Relaxed structures: WMoIrCo

Biaxial strain was applied to WMoIrCo in the (001) plane. Positive strain is tensile. Indices refer to the conventional cell of the ordered crystal (Pmmm). On the tetragonal axes of the simpler crystal in which Mo and W aren't told apart, (001) is of the type {001}. The atoms and the rest of the lattice relaxed, so that the only stress is the imposed one.

WMoIrCo (Pmmm), relaxed in optPBE-vdW (VASP):
{"group": "Pmmm", "cell": {"a": 3.835, "b": 3.841, "c": 3.871}, "sites": [["Co", "1g", 0, 0.5, 0.5], ["Ir", "1d", 0.5, 0, 0.5], ["Mo", "1f", 0.5, 0.5, 0], ["W", "1a", 0, 0, 0]]}

WMoIrCo (Pmmm), relaxed in r2SCAN+SOC (our DFT code):
{"group": "Pmmm", "cell": {"a": 3.797, "b": 3.804, "c": 3.837}, "sites": [["Co", "1g", 0, 0.5, 0.5], ["Ir", "1d", 0.5, 0, 0.5], ["Mo", "1f", 0.5, 0.5, 0], ["W", "1a", 0, 0, 0]]}

WMoIrCo (Pmmm), relaxed in HISS (our DFT code):
{"group": "Pmmm", "cell": {"a": 3.77, "b": 3.773, "c": 3.813}, "sites": [["Co", "1g", 0, 0.5, 0.5], ["Ir", "1d", 0.5, 0, 0.5], ["Mo", "1f", 0.5, 0.5, 0], ["W", "1a", 0, 0, 0]]}

WMoIrCo (Pmmm), -1.2% biaxial strain in the (001) plane, relaxed in r2SCAN (our DFT code):
{"group": "Pmmm", "cell": {"a": 3.752, "b": 3.76, "c": 3.874}, "sites": [["Co", "1g", 0, 0.5, 0.5], ["Ir", "1d", 0.5, 0, 0.5], ["Mo", "1f", 0.5, 0.5, 0], ["W", "1a", 0, 0, 0]]}

WMoIrCo (Pmmm), -1.2% biaxial strain in the (001) plane, relaxed in PBEsol (our DFT code):
{"group": "Pmmm", "cell": {"a": 3.739, "b": 3.742, "c": 3.857}, "sites": [["Co", "1g", 0, 0.5, 0.5], ["Ir", "1d", 0.5, 0, 0.5], ["Mo", "1f", 0.5, 0.5, 0], ["W", "1a", 0, 0, 0]]}

WMoIrCo (Pmmm), -1.2% biaxial strain in the (001) plane, relaxed in r2SCAN+SOC (our DFT code):
{"group": "Pmmm", "cell": {"a": 3.751, "b": 3.758, "c": 3.875}, "sites": [["Co", "1g", 0, 0.5, 0.5], ["Ir", "1d", 0.5, 0, 0.5], ["Mo", "1f", 0.5, 0.5, 0], ["W", "1a", 0, 0, 0]]}

WMoIrCo (Pmmm), -1.2% biaxial strain in the (001) plane, relaxed in HISS (our DFT code):
{"group": "Pmmm", "cell": {"a": 3.724, "b": 3.729, "c": 3.848}, "sites": [["Co", "1g", 0, 0.5, 0.5], ["Ir", "1d", 0.5, 0, 0.5], ["Mo", "1f", 0.5, 0.5, 0], ["W", "1a", 0, 0, 0]]}

WMoIrCo (Pmmm), +1.2% biaxial strain in the (001) plane, relaxed in r2SCAN (our DFT code):
{"group": "Pmmm", "cell": {"a": 3.8, "b": 3.843, "c": 3.851}, "sites": [["Co", "1d", 0.5, 0, 0.5], ["Ir", "1f", 0.5, 0.5, 0], ["Mo", "1g", 0, 0.5, 0.5], ["W", "1a", 0, 0, 0]]}

WMoIrCo (Pmmm), +1.2% biaxial strain in the (001) plane, relaxed in PBEsol (our DFT code):
{"group": "Pmmm", "cell": {"a": 3.781, "b": 3.83, "c": 3.833}, "sites": [["Co", "1d", 0.5, 0, 0.5], ["Ir", "1f", 0.5, 0.5, 0], ["Mo", "1g", 0, 0.5, 0.5], ["W", "1a", 0, 0, 0]]}

WMoIrCo (Pmmm), +1.2% biaxial strain in the (001) plane, relaxed in r2SCAN+SOC (our DFT code):
{"group": "Pmmm", "cell": {"a": 3.801, "b": 3.843, "c": 3.85}, "sites": [["Co", "1d", 0.5, 0, 0.5], ["Ir", "1f", 0.5, 0.5, 0], ["Mo", "1g", 0, 0.5, 0.5], ["W", "1a", 0, 0, 0]]}

WMoIrCo (Pmmm), +1.2% biaxial strain in the (001) plane, relaxed in HSE06 (our DFT code):
{"group": "Pmmm", "cell": {"a": 3.789, "b": 3.827, "c": 3.83}, "sites": [["Co", "1d", 0.5, 0, 0.5], ["Ir", "1f", 0.5, 0.5, 0], ["Mo", "1g", 0, 0.5, 0.5], ["W", "1a", 0, 0, 0]]}

WMoIrCo (Pmmm), +1.2% biaxial strain in the (001) plane, relaxed in HISS (our DFT code):
{"group": "Pmmm", "cell": {"a": 3.78, "b": 3.815, "c": 3.819}, "sites": [["Co", "1d", 0.5, 0, 0.5], ["Ir", "1f", 0.5, 0.5, 0], ["Mo", "1g", 0, 0.5, 0.5], ["W", "1a", 0, 0, 0]]}

WMoIrCo (Pmmm), +2.4% biaxial strain in the (001) plane, relaxed in r2SCAN (our DFT code):
{"group": "Pmmm", "cell": {"a": 3.765, "b": 3.888, "c": 3.897}, "sites": [["Co", "1d", 0.5, 0, 0.5], ["Ir", "1f", 0.5, 0.5, 0], ["Mo", "1g", 0, 0.5, 0.5], ["W", "1a", 0, 0, 0]]}

WMoIrCo (Pmmm), +2.4% biaxial strain in the (001) plane, relaxed in PBEsol (our DFT code):
{"group": "Pmmm", "cell": {"a": 3.745, "b": 3.876, "c": 3.878}, "sites": [["Co", "1d", 0.5, 0, 0.5], ["Ir", "1f", 0.5, 0.5, 0], ["Mo", "1g", 0, 0.5, 0.5], ["W", "1a", 0, 0, 0]]}

WMoIrCo (Pmmm), +2.4% biaxial strain in the (001) plane, relaxed in LDA (VASP):
{"group": "Pmmm", "cell": {"a": 3.726, "b": 3.855, "c": 3.857}, "sites": [["Co", "1d", 0.5, 0, 0.5], ["Ir", "1f", 0.5, 0.5, 0], ["Mo", "1g", 0, 0.5, 0.5], ["W", "1a", 0, 0, 0]]}

WMoIrCo (Pmmm), +2.4% biaxial strain in the (001) plane, relaxed in optPBE-vdW (VASP):
{"group": "Pmmm", "cell": {"a": 3.798, "b": 3.928, "c": 3.933}, "sites": [["Co", "1d", 0.5, 0, 0.5], ["Ir", "1f", 0.5, 0.5, 0], ["Mo", "1g", 0, 0.5, 0.5], ["W", "1a", 0, 0, 0]]}

WMoIrCo (Pmmm), +2.4% biaxial strain in the (001) plane, relaxed in r2SCAN+SOC (our DFT code):
{"group": "Pmmm", "cell": {"a": 3.766, "b": 3.888, "c": 3.895}, "sites": [["Co", "1d", 0.5, 0, 0.5], ["Ir", "1f", 0.5, 0.5, 0], ["Mo", "1g", 0, 0.5, 0.5], ["W", "1a", 0, 0, 0]]}

WMoIrCo (Pmmm), +2.4% biaxial strain in the (001) plane, relaxed in HSE06 (our DFT code):
{"group": "Pmmm", "cell": {"a": 3.759, "b": 3.873, "c": 3.875}, "sites": [["Co", "1d", 0.5, 0, 0.5], ["Ir", "1f", 0.5, 0.5, 0], ["Mo", "1g", 0, 0.5, 0.5], ["W", "1a", 0, 0, 0]]}

WMoIrCo (Pmmm), +2.4% biaxial strain in the (001) plane, relaxed in HISS (our DFT code):
{"group": "Pmmm", "cell": {"a": 3.751, "b": 3.86, "c": 3.864}, "sites": [["Co", "1d", 0.5, 0, 0.5], ["Ir", "1f", 0.5, 0.5, 0], ["Mo", "1g", 0, 0.5, 0.5], ["W", "1a", 0, 0, 0]]}

WMoIrCo (Pmmm), +2.4% biaxial strain in the (001) plane, other dimensions held, relaxed in r2SCAN (our DFT code):
{"group": "Pmmm", "cell": {"a": 3.836, "b": 3.888, "c": 3.897}, "sites": [["Co", "1d", 0.5, 0, 0.5], ["Ir", "1f", 0.5, 0.5, 0], ["Mo", "1g", 0, 0.5, 0.5], ["W", "1a", 0, 0, 0]]}

WMoIrCo (Pmmm), +2.4% biaxial strain in the (001) plane, other dimensions held, relaxed in PBEsol (our DFT code):
{"group": "Pmmm", "cell": {"a": 3.818, "b": 3.876, "c": 3.878}, "sites": [["Co", "1d", 0.5, 0, 0.5], ["Ir", "1f", 0.5, 0.5, 0], ["Mo", "1g", 0, 0.5, 0.5], ["W", "1a", 0, 0, 0]]}

WMoIrCo (Pmmm), +2.4% biaxial strain in the (001) plane, other dimensions held, relaxed in r2SCAN+SOC (our DFT code):
{"group": "Pmmm", "cell": {"a": 3.837, "b": 3.888, "c": 3.895}, "sites": [["Co", "1d", 0.5, 0, 0.5], ["Ir", "1f", 0.5, 0.5, 0], ["Mo", "1g", 0, 0.5, 0.5], ["W", "1a", 0, 0, 0]]}

WMoIrCo (Pmmm), +2.4% biaxial strain in the (001) plane, other dimensions held, relaxed in HSE06 (our DFT code):
{"group": "Pmmm", "cell": {"a": 3.825, "b": 3.873, "c": 3.875}, "sites": [["Co", "1d", 0.5, 0, 0.5], ["Ir", "1f", 0.5, 0.5, 0], ["Mo", "1g", 0, 0.5, 0.5], ["W", "1a", 0, 0, 0]]}

WMoIrCo (Pmmm), +2.4% biaxial strain in the (001) plane, other dimensions held, relaxed in HISS (our DFT code):
{"group": "Pmmm", "cell": {"a": 3.813, "b": 3.86, "c": 3.864}, "sites": [["Co", "1d", 0.5, 0, 0.5], ["Ir", "1f", 0.5, 0.5, 0], ["Mo", "1g", 0, 0.5, 0.5], ["W", "1a", 0, 0, 0]]}
